Computed properties of WRe2CoRu (I4mm)

WRe2CoRu was modelled from WMo2Co2 (Imm2; itself made from Mo by substitution) by replacing 50% of the Co by Ru in an ordered pattern, then replacing Mo by Re.

How was it computed?
r2SCAN: meta-GGA DFT (our DFT code), gave the structure
HSE06: hybrid DFT (our DFT code), relaxed for itself
PBEsol: plane-wave DFT (our DFT code), relaxed for itself

Computing times, on virtual CPUs of a shared AMD EPYC server
Method | k-points | One run
r2SCAN (our DFT code) | 11×11×11 | 68 s on 1 CPU
r2SCAN (VASP) | 11×11×11 | not given
PBEsol (our DFT code) | 11×11×11 | 84 s on 1 CPU
r2SCAN (our DFT code, second run) | 11×11×11 | 45 s on 1 CPU
HSE06 (our DFT code) | 9×9×9 | 87 s on 6 CPUs
HSE12s (our DFT code) | 9×9×9 | 71 s on 6 CPUs
RPA@r2SCAN (VASP) | n/a | not given
One run is the wall time to compute the 5-atom cell from scratch, at fixed geometry with those k-points, plus any analysis of its bands, orbitals and charges, which differs between methods. The RPA's time for a cell covers about twenty starts of its program, on the primitive cell and several k-meshes, which count as one run.

A machine-learned potential finds that this structure, once disturbed, distorts and gains at least 43 meV per atom. The properties listed below are for a state with no moment on Co. HSE06 tends to make a metal's bands too wide and its moments too large, so a GGA is often nearer to measurement. The density of states is a broadened average over interpolated bands, and can be 20% or more from the value at the Fermi level itself.

Where are the atoms?
data_WRe2CoRu
_symmetry_space_group_name_H-M 'I4mm'
_symmetry_Int_Tables_number 107
_cell_length_a 3.104
_cell_length_b 3.104
_cell_length_c 14.427
_cell_angle_alpha 90
_cell_angle_beta 90
_cell_angle_gamma 90
loop_
_atom_site_label
_atom_site_fract_x
_atom_site_fract_y
_atom_site_fract_z
Ru1 0 0 0.607
Co1 0 0 0.2086
Re1 0 0 0.7847
Re2 0 0 0.3933
W1 0 0 0.0064

What does the calculation predict?
Formation energy (eV/atom): r2SCAN gives 0.138, HSE06 gives 0.224, PBEsol gives 0.105
Volume per atom (Å³): r2SCAN gives 13.90, HSE06 gives 13.72, PBEsol gives 13.75
Bulk modulus (GPa): HSE06 gives 352, PBEsol gives 338
Density of states at E_F (states/eV per atom): r2SCAN gives 0.61, HSE06 gives 0.40, PBEsol gives 0.67

It has no band gap in r2SCAN, and the states at the Fermi level are mainly Co d and Re d. It has none in HSE06 or HSE12s either.

What is known of its stability?
At 0 K, r2SCAN finds no imaginary vibration at the zone centre, though the machine-learned potential MACE-MPA-0 finds it unstable, with imaginary vibration in a supercell of 80 atoms (down to 105i cm⁻¹). In r2SCAN it is unstable against its elements. The RPA's numerical error is about 5 meV per atom in a crystal with a clear gap and 15 in one without, or at times three times that, so it doesn't resolve smaller differences. Its formation energies count from magnetic elements whose own energies can be 0.1 to 0.2 eV per atom off. In RPA@r2SCAN (VASP), at the r2SCAN geometry, this crystal's formation energy from the elements is 0.130 eV/atom.